Relaxed structures: Ga7N2P3As2

In Ga7N2P3As2, one N atom in 4 (site 2 of 2) was replaced by C, O or S. All runs used one cell of 28 atoms, in which the atoms and the lattice relaxed.

Ga7N2P3As2 (P1), relaxed in optPBE-vdW (VASP):
28
Lattice="6.2471 1.8852 0.0298 0.0014 7.5361 0.0002 -1.0829 -3.7679 11.1758" pbc="T T T"
P 5.705 3.77 1.083
P 5.706 7.538 1.084
Ga 3.316 3.769 1.407
Ga 3.317 7.537 1.408
P 2.827 1.885 2.781
P 2.827 5.653 2.782
Ga 0.498 1.885 3.143
Ga 0.499 5.653 3.143
As -0.017 0 4.565
As -0.016 3.768 4.565
Ga 3.809 1.885 5.009
Ga 3.81 5.653 5.009
N 3.396 0 5.969
N 3.396 3.768 5.97
Ga 1.481 0.001 6.527
Ga 1.482 3.769 6.527
P 0.649 -1.883 7.699
Ga 4.474 0 7.659
P 0.65 1.885 7.699
Ga 4.475 3.768 7.659
As 4.002 1.884 9.131
As 4.002 5.652 9.132
Ga 1.63 -1.883 9.885
Ga 1.631 1.885 9.885
N 1.213 0.001 10.851
N 1.213 3.769 10.851
Ga -0.764 0.001 11.096
Ga -0.763 3.769 11.096

Ga7N2P3As2 (P1), relaxed in r2SCAN+D3(BJ)-ATM (our DFT code):
28
Lattice="6.1305 1.8513 0.0356 0.0006 7.4033 0.0001 -1.0509 -3.7015 10.9465" pbc="T T T"
P 5.605 3.702 1.064
P 5.605 7.404 1.064
Ga 3.259 3.702 1.381
Ga 3.259 7.404 1.381
P 2.779 1.851 2.732
P 2.78 5.553 2.732
Ga 0.487 1.851 3.09
Ga 0.487 5.553 3.09
As -0.018 0 4.475
As -0.017 3.702 4.475
Ga 3.742 1.851 4.916
Ga 3.742 5.553 4.916
N 3.339 0 5.845
N 3.339 3.701 5.845
Ga 1.457 0.001 6.392
Ga 1.457 3.702 6.392
P 0.644 -1.85 7.548
Ga 4.396 0 7.508
P 0.644 1.852 7.548
Ga 4.396 3.701 7.508
As 3.932 1.85 8.943
As 3.932 5.552 8.944
Ga 1.614 -1.85 9.69
Ga 1.615 1.851 9.69
N 1.208 0.001 10.625
N 1.208 3.702 10.625
Ga -0.737 0 10.857
Ga -0.737 3.702 10.857

Ga7N2P3As2 (P1), relaxed in HSE06 (our DFT code):
28
Lattice="6.1612 1.8568 0.0326 -0.0001 7.4275 0.0002 -1.0616 -3.7134 11.0102" pbc="T T T"
P 5.632 3.714 1.066
P 5.632 7.428 1.066
Ga 3.27 3.714 1.382
Ga 3.27 7.428 1.383
P 2.791 1.857 2.747
P 2.79 5.571 2.747
Ga 0.486 1.856 3.106
Ga 0.486 5.57 3.106
As -0.02 0 4.504
As -0.02 3.713 4.504
Ga 3.757 1.857 4.947
Ga 3.757 5.57 4.947
N 3.352 0 5.88
N 3.351 3.714 5.88
Ga 1.466 0 6.429
Ga 1.466 3.714 6.429
Ga 4.411 0 7.545
Ga 4.411 3.714 7.545
P 0.644 -1.857 7.592
P 0.643 1.857 7.592
As 3.947 1.857 8.993
As 3.947 5.571 8.993
Ga 1.617 -1.857 9.746
Ga 1.617 1.857 9.746
N 1.208 0.001 10.687
N 1.208 3.714 10.687
Ga -0.74 0.001 10.919
Ga -0.74 3.715 10.919

C substituting for N (site 2 of 2) in Ga7N2P3As2 (P1), 1 in 4, relaxed in r2SCAN (our DFT code):
28
Lattice="6.1905 1.8161 -0.012 0.0011 7.2607 0.0005 -1.1476 -3.6297 11.1824" pbc="T T T"
P 5.599 7.266 1.047
P 5.611 3.624 1.071
Ga 3.255 3.624 1.379
Ga 3.253 7.269 1.373
P 2.784 1.814 2.817
P 2.779 5.449 2.802
Ga 0.495 1.811 3.102
Ga 0.481 5.45 3.091
As -0.047 -0.003 4.583
As -0.056 3.633 4.561
Ga 3.749 1.805 4.992
Ga 3.742 5.459 4.986
N 3.341 3.634 5.939
N 3.342 -0.002 5.966
Ga 1.444 -0.001 6.507
Ga 1.445 3.634 6.47
Ga 4.424 0.006 7.621
Ga 4.438 3.627 7.583
P 0.612 -1.831 7.697
P 0.613 1.833 7.686
As 3.873 1.838 9.122
As 3.89 5.425 9.118
Ga 1.529 -1.775 9.903
Ga 1.524 1.777 9.896
C 1.121 0.001 10.845
N 1.121 3.633 10.84
Ga -0.831 -0.006 11.095
Ga -0.825 3.637 11.085

C substituting for N (site 2 of 2) in Ga7N2P3As2 (P1), 1 in 4, relaxed in PBEsol (our DFT code):
28
Lattice="6.1832 1.8088 -0.013 0.0015 7.2298 0.0007 -1.1484 -3.6141 11.167" pbc="T T T"
P 5.584 7.235 1.037
P 5.596 3.609 1.064
Ga 3.248 3.608 1.377
Ga 3.245 7.239 1.372
P 2.781 1.807 2.814
P 2.776 5.425 2.798
Ga 0.491 1.802 3.095
Ga 0.477 5.428 3.079
As -0.045 -0.004 4.59
As -0.055 3.619 4.564
Ga 3.741 1.796 4.985
Ga 3.735 5.437 4.978
N 3.339 3.619 5.92
N 3.338 -0.002 5.951
Ga 1.45 -0.002 6.509
Ga 1.451 3.62 6.465
Ga 4.421 0.007 7.602
Ga 4.439 3.612 7.557
P 0.61 -1.825 7.696
P 0.614 1.828 7.684
As 3.864 1.834 9.108
As 3.88 5.399 9.103
Ga 1.523 -1.771 9.897
Ga 1.518 1.773 9.89
C 1.119 0.001 10.83
N 1.12 3.618 10.823
Ga -0.83 -0.007 11.076
Ga -0.824 3.623 11.065

C substituting for N (site 2 of 2) in Ga7N2P3As2 (P1), 1 in 4, relaxed in optPBE-vdW (VASP):
28
Lattice="6.2837 1.8441 -0.0143 0.0016 7.3708 0.0007 -1.1692 -3.6846 11.3576" pbc="T T T"
P 5.691 3.68 1.084
P 5.681 7.375 1.06
Ga 3.301 3.679 1.401
Ga 3.301 7.379 1.4
P 2.819 5.53 2.837
P 2.824 1.843 2.852
Ga 0.502 1.839 3.142
Ga 0.489 5.532 3.13
As -0.052 3.689 4.634
As -0.044 -0.003 4.654
Ga 3.803 1.833 5.058
Ga 3.797 5.542 5.053
N 3.388 3.689 6.029
N 3.388 -0.001 6.056
Ga 1.464 -0.001 6.617
Ga 1.466 3.69 6.583
Ga 4.49 0.008 7.735
Ga 4.506 3.682 7.695
P 0.62 -1.858 7.818
P 0.622 1.86 7.807
As 3.93 1.867 9.268
As 3.946 5.507 9.262
Ga 1.544 -1.796 10.058
Ga 1.54 1.798 10.052
C 1.13 0.001 11.02
N 1.132 3.689 11.014
Ga -0.847 -0.008 11.279
Ga -0.843 3.693 11.268

C substituting for N (site 2 of 2) in Ga7N2P3As2 (P1), 1 in 4, relaxed in r2SCAN+D3(BJ)-ATM (our DFT code):
28
Lattice="6.1717 1.8091 -0.0119 0.0011 7.2325 0.0005 -1.144 -3.6156 11.1473" pbc="T T T"
P 5.58 7.238 1.043
P 5.592 3.61 1.067
Ga 3.246 3.61 1.376
Ga 3.243 7.241 1.369
P 2.777 1.806 2.809
P 2.771 5.428 2.794
Ga 0.493 1.803 3.093
Ga 0.478 5.429 3.081
As -0.057 3.619 4.549
As -0.047 -0.003 4.572
Ga 3.736 1.798 4.977
Ga 3.73 5.438 4.97
N 3.332 -0.002 5.945
N 3.332 3.62 5.917
Ga 1.441 3.62 6.45
Ga 1.441 -0.001 6.489
Ga 4.412 0.006 7.596
Ga 4.426 3.613 7.556
P 0.61 -1.825 7.676
P 0.612 1.827 7.665
As 3.86 1.832 9.093
As 3.877 5.404 9.089
Ga 1.525 -1.77 9.874
Ga 1.519 1.772 9.867
C 1.119 0.001 10.81
N 1.119 3.619 10.805
Ga -0.823 3.623 11.048
Ga -0.829 -0.006 11.058

C substituting for N (site 2 of 2) in Ga7N2P3As2 (P1), 1 in 4, relaxed in HSE06 (our DFT code):
28
Lattice="6.2055 1.8132 -0.0166 0.0004 7.2513 0.0004 -1.1584 -3.6252 11.2192" pbc="T T T"
P 5.608 7.257 1.043
P 5.621 3.62 1.067
Ga 3.258 3.618 1.379
Ga 3.254 7.26 1.371
P 2.787 1.811 2.826
P 2.782 5.442 2.811
Ga 0.492 1.807 3.107
Ga 0.478 5.443 3.094
As -0.052 -0.004 4.608
As -0.062 3.629 4.584
Ga 3.749 1.801 5.008
Ga 3.743 5.451 5.001
N 3.345 -0.002 5.981
N 3.345 3.63 5.952
Ga 1.451 -0.003 6.534
Ga 1.452 3.629 6.494
Ga 4.432 0.006 7.63
Ga 4.448 3.622 7.589
P 0.612 -1.831 7.724
P 0.615 1.831 7.712
As 3.873 1.838 9.149
As 3.89 5.416 9.146
Ga 1.521 -1.776 9.939
Ga 1.515 1.777 9.932
C 1.116 0 10.878
N 1.114 3.628 10.875
Ga -0.838 -0.007 11.132
Ga -0.83 3.633 11.122

O substituting for N (site 2 of 2) in Ga7N2P3As2 (P1), 1 in 4, relaxed in r2SCAN (our DFT code) (doubtful: the cells may differ in a second way, such as a distortion that only some of them made, so their differences needn't come from the stated change):
28
Lattice="6.1306 1.8891 0.0449 -0.0124 7.5961 0.032 -1.0426 -3.7498 10.941" pbc="T T T"
P 5.631 3.817 1.049
P 5.541 7.601 1.134
Ga 3.282 3.876 1.447
Ga 3.207 7.6 1.467
P 2.758 1.941 2.709
P 2.756 5.725 2.813
Ga 0.462 1.919 3.11
Ga 0.452 5.713 3.151
As -0.022 0.02 4.479
As -0.046 3.804 4.479
Ga 3.719 1.922 4.936
Ga 3.716 5.721 4.994
N 3.341 0.009 5.87
N 3.337 3.819 5.873
Ga 1.461 0.004 6.418
Ga 1.449 3.799 6.391
P 0.648 -1.912 7.525
Ga 4.387 0.008 7.534
Ga 4.413 3.809 7.521
P 0.673 1.908 7.557
As 3.934 1.923 8.949
As 3.914 5.689 8.957
Ga 1.609 -2.198 9.67
Ga 1.602 2.05 9.725
N 1.156 3.728 10.693
O 1.13 0.502 10.814
Ga -0.774 0.117 10.877
Ga -0.808 3.822 10.899

O substituting for N (site 2 of 2) in Ga7N2P3As2 (P1), 1 in 4, relaxed in PBEsol (our DFT code) (doubtful: the cells may differ in a second way, such as a distortion that only some of them made, so their differences needn't come from the stated change):
28
Lattice="6.1229 1.8888 0.0502 -0.0072 7.5783 0.0233 -1.0301 -3.7542 10.9064" pbc="T T T"
P 5.629 3.808 1.048
P 5.542 7.576 1.12
Ga 3.288 3.853 1.436
Ga 3.211 7.577 1.461
P 2.764 1.932 2.705
P 2.761 5.701 2.794
Ga 0.466 1.914 3.104
Ga 0.457 5.695 3.132
As -0.019 0.016 4.473
As -0.04 3.796 4.474
Ga 3.713 1.916 4.928
Ga 3.711 5.704 4.977
N 3.34 0.006 5.842
N 3.34 3.81 5.845
Ga 1.468 0.004 6.405
Ga 1.461 3.793 6.38
P 0.65 -1.903 7.515
Ga 4.388 0.006 7.501
P 0.677 1.905 7.535
Ga 4.415 3.804 7.489
As 3.938 1.916 8.913
As 3.917 5.68 8.929
Ga 1.609 -2.176 9.66
Ga 1.613 2.037 9.694
O 1.165 0.43 10.739
N 1.172 3.718 10.658
Ga -0.752 0.091 10.825
Ga -0.787 3.796 10.859

O substituting for N (site 2 of 2) in Ga7N2P3As2 (P1), 1 in 4, relaxed in optPBE-vdW (VASP) (doubtful: the cells may differ in a second way, such as a distortion that only some of them made, so their differences needn't come from the stated change):
28
Lattice="6.2295 1.9197 0.0435 -0.01 7.7105 0.0296 -1.0633 -3.811 11.1313" pbc="T T T"
P 5.721 3.873 1.071
P 5.635 7.716 1.153
Ga 3.34 3.932 1.48
Ga 3.265 7.712 1.49
P 2.804 1.967 2.751
P 2.801 5.811 2.852
Ga 0.475 1.95 3.159
Ga 0.465 5.799 3.198
As -0.015 0.022 4.553
As -0.039 3.863 4.554
Ga 3.782 1.952 5.014
Ga 3.778 5.806 5.07
N 3.389 0.005 5.972
N 3.388 3.88 5.975
Ga 1.483 0.005 6.534
Ga 1.473 3.855 6.507
P 0.65 -1.94 7.649
Ga 4.453 0.007 7.66
P 0.679 1.938 7.686
Ga 4.479 3.869 7.651
As 3.993 1.951 9.1
As 3.98 5.778 9.115
Ga 1.623 -2.213 9.833
Ga 1.62 2.074 9.888
N 1.171 3.789 10.879
O 1.152 0.457 10.98
Ga -0.802 0.112 11.07
Ga -0.824 3.873 11.096

O substituting for N (site 2 of 2) in Ga7N2P3As2 (P1), 1 in 4, relaxed in r2SCAN+D3(BJ)-ATM (our DFT code) (doubtful: the cells may differ in a second way, such as a distortion that only some of them made, so their differences needn't come from the stated change):
28
Lattice="6.1118 1.8838 0.0468 -0.0103 7.5684 0.0292 -1.0355 -3.7402 10.8994" pbc="T T T"
P 5.615 3.802 1.045
P 5.527 7.571 1.126
Ga 3.276 3.857 1.439
Ga 3.201 7.57 1.462
P 2.753 1.933 2.701
P 2.75 5.7 2.8
Ga 0.461 1.911 3.099
Ga 0.452 5.69 3.135
As -0.022 0.017 4.464
As -0.044 3.789 4.464
Ga 3.708 1.914 4.918
Ga 3.706 5.699 4.972
N 3.332 0.009 5.844
N 3.33 3.803 5.847
Ga 1.458 0.003 6.395
Ga 1.448 3.786 6.369
P 0.65 -1.904 7.503
Ga 4.379 0.007 7.503
P 0.673 1.901 7.529
Ga 4.403 3.797 7.492
As 3.927 1.914 8.913
As 3.901 5.67 8.923
Ga 1.602 -2.176 9.649
Ga 1.605 2.041 9.685
N 1.159 3.712 10.652
Ga -0.763 0.107 10.829
O 1.137 0.488 10.765
Ga -0.799 3.802 10.853

O substituting for N (site 2 of 2) in Ga7N2P3As2 (P1), 1 in 4, relaxed in HSE06 (our DFT code) (doubtful: the cells may differ in a second way, such as a distortion that only some of them made, so their differences needn't come from the stated change):
28
Lattice="6.141 1.891 0.0458 -0.0127 7.6047 0.0364 -1.0448 -3.7478 10.9582" pbc="T T T"
P 5.636 3.823 1.055
P 5.55 7.61 1.138
Ga 3.287 3.888 1.458
Ga 3.21 7.613 1.47
P 2.765 1.948 2.712
P 2.758 5.738 2.823
Ga 0.46 1.922 3.118
Ga 0.447 5.721 3.162
As -0.025 0.022 4.494
As -0.049 3.807 4.493
Ga 3.721 1.928 4.948
Ga 3.718 5.731 5.009
N 3.345 0.016 5.878
N 3.342 3.826 5.882
Ga 1.469 0.011 6.433
Ga 1.458 3.804 6.403
P 0.649 -1.914 7.534
Ga 4.39 0.017 7.54
Ga 4.421 3.82 7.526
P 0.678 1.915 7.578
As 3.941 1.934 8.963
As 3.92 5.701 8.971
Ga 1.617 -2.221 9.669
Ga 1.605 2.054 9.752
N 1.156 3.738 10.714
O 1.133 0.507 10.842
Ga -0.769 0.123 10.894
Ga -0.808 3.835 10.922

S substituting for N (site 2 of 2) in Ga7N2P3As2 (P1), 1 in 4, relaxed in r2SCAN (our DFT code):
28
Lattice="6.1957 1.9087 0.032 -0.0008 7.6378 -0.0009 -1.0682 -3.8203 11.0907" pbc="T T T"
P 5.694 3.772 1.128
P 5.629 7.685 1.106
Ga 3.276 7.652 1.412
Ga 3.432 3.799 1.742
P 2.818 5.779 2.81
P 2.825 1.85 2.851
Ga 0.496 5.733 3.147
Ga 0.522 1.906 3.185
As -0.015 -0.01 4.526
As -0.038 3.83 4.474
Ga 3.766 5.756 5.046
Ga 3.783 1.876 5.073
N 3.396 3.836 5.906
N 3.388 -0.019 5.96
Ga 1.488 3.832 6.368
Ga 1.487 -0.013 6.465
P 0.679 1.94 7.528
Ga 4.491 3.84 7.543
P 0.656 -1.941 7.572
Ga 4.437 -0.023 7.62
As 3.954 1.943 8.963
As 3.996 5.693 9.02
Ga 1.658 -2.197 9.683
Ga 1.63 2.199 9.66
S 1.23 -0.004 10.736
N 1.185 3.819 10.755
Ga -0.797 3.805 10.983
Ga 5.106 1.916 11.077

S substituting for N (site 2 of 2) in Ga7N2P3As2 (P1), 1 in 4, relaxed in PBEsol (our DFT code):
28
Lattice="6.1823 1.9064 0.0346 -0.0005 7.6274 -0.0009 -1.0613 -3.815 11.0519" pbc="T T T"
P 5.681 3.766 1.122
P 5.615 7.677 1.102
Ga 3.269 7.642 1.411
Ga 3.423 3.793 1.739
P 2.819 1.844 2.846
P 2.812 5.774 2.803
Ga 0.493 5.726 3.138
Ga 0.517 1.904 3.176
As -0.016 -0.01 4.523
As -0.04 3.825 4.469
Ga 3.751 5.748 5.031
Ga 3.77 1.875 5.062
N 3.383 -0.019 5.931
N 3.392 3.83 5.872
Ga 1.493 3.828 6.354
Ga 1.491 -0.014 6.453
P 0.657 -1.939 7.549
P 0.682 1.938 7.505
Ga 4.488 3.836 7.504
Ga 4.433 -0.024 7.587
As 3.952 1.942 8.923
As 3.994 5.683 8.984
Ga 1.632 2.196 9.635
Ga 1.658 -2.194 9.656
S 1.239 -0.004 10.696
N 1.189 3.815 10.724
Ga -0.787 3.8 10.943
Ga 5.105 1.915 11.037

S substituting for N (site 2 of 2) in Ga7N2P3As2 (P1), 1 in 4, relaxed in optPBE-vdW (VASP):
28
Lattice="6.2933 1.9391 0.0257 -0.0003 7.7579 -0.0006 -1.0978 -3.8799 11.2843" pbc="T T T"
P 5.78 3.832 1.146
P 5.716 7.806 1.122
Ga 3.328 7.773 1.436
Ga 3.485 3.859 1.774
P 2.868 1.879 2.893
P 2.859 5.871 2.852
Ga 0.533 1.938 3.235
Ga 0.505 5.822 3.197
As -0.013 -0.01 4.6
As -0.037 3.89 4.551
Ga 3.821 5.846 5.124
Ga 3.841 1.907 5.151
N 3.441 3.898 6.007
N 3.433 -0.02 6.062
Ga 1.505 3.893 6.484
Ga 1.504 -0.013 6.581
P 0.657 -1.972 7.698
Ga 4.499 -0.024 7.748
P 0.679 1.971 7.654
Ga 4.554 3.902 7.671
As 4.009 1.973 9.115
As 4.05 5.783 9.173
Ga 1.668 -2.23 9.843
Ga 1.642 2.234 9.821
S 1.232 -0.005 10.926
N 1.187 3.882 10.942
Ga -0.826 3.866 11.182
Ga 5.169 1.946 11.271

S substituting for N (site 2 of 2) in Ga7N2P3As2 (P1), 1 in 4, relaxed in r2SCAN+D3(BJ)-ATM (our DFT code):
28
Lattice="6.1748 1.9026 0.0342 -0.0008 7.6134 -0.0009 -1.0605 -3.8081 11.0455" pbc="T T T"
P 5.675 3.76 1.124
P 5.61 7.66 1.103
Ga 3.266 7.628 1.409
Ga 3.422 3.787 1.737
P 2.816 1.844 2.842
P 2.809 5.761 2.8
Ga 0.494 5.716 3.135
Ga 0.52 1.9 3.173
As -0.016 -0.01 4.511
As -0.039 3.818 4.458
Ga 3.752 5.737 5.027
Ga 3.769 1.871 5.055
N 3.379 -0.019 5.933
N 3.387 3.824 5.878
Ga 1.485 3.82 6.344
Ga 1.484 -0.014 6.441
P 0.657 -1.935 7.543
P 0.68 1.933 7.5
Ga 4.48 3.828 7.511
Ga 4.427 -0.023 7.589
As 3.944 1.937 8.926
As 3.986 5.675 8.983
Ga 1.656 -2.189 9.647
Ga 1.629 2.19 9.626
S 1.233 -0.003 10.691
N 1.186 3.807 10.715
Ga -0.79 3.793 10.937
Ga 5.095 1.91 11.031

S substituting for N (site 2 of 2) in Ga7N2P3As2 (P1), 1 in 4, relaxed in HSE06 (our DFT code):
28
Lattice="6.2108 1.9084 0.0337 -0.0015 7.639 -0.0025 -1.067 -3.823 11.1176" pbc="T T T"
P 5.706 3.77 1.133
P 5.643 7.686 1.11
Ga 3.283 7.652 1.408
Ga 3.44 3.798 1.75
P 2.827 5.782 2.819
P 2.832 1.846 2.861
Ga 0.522 1.906 3.194
Ga 0.497 5.736 3.155
As -0.018 -0.009 4.543
As -0.04 3.831 4.49
Ga 3.789 1.876 5.09
Ga 3.771 5.756 5.062
N 3.407 3.834 5.921
N 3.397 -0.019 5.976
Ga 1.501 3.83 6.38
Ga 1.499 -0.017 6.478
P 0.685 1.938 7.548
P 0.661 -1.945 7.59
Ga 4.449 -0.025 7.633
Ga 4.503 3.838 7.554
As 3.966 1.941 8.986
As 4.006 5.691 9.041
Ga 1.664 -2.203 9.702
Ga 1.639 2.203 9.681
S 1.237 -0.006 10.768
N 1.19 3.819 10.778
Ga -0.791 3.803 11.005
Ga 5.125 1.912 11.105
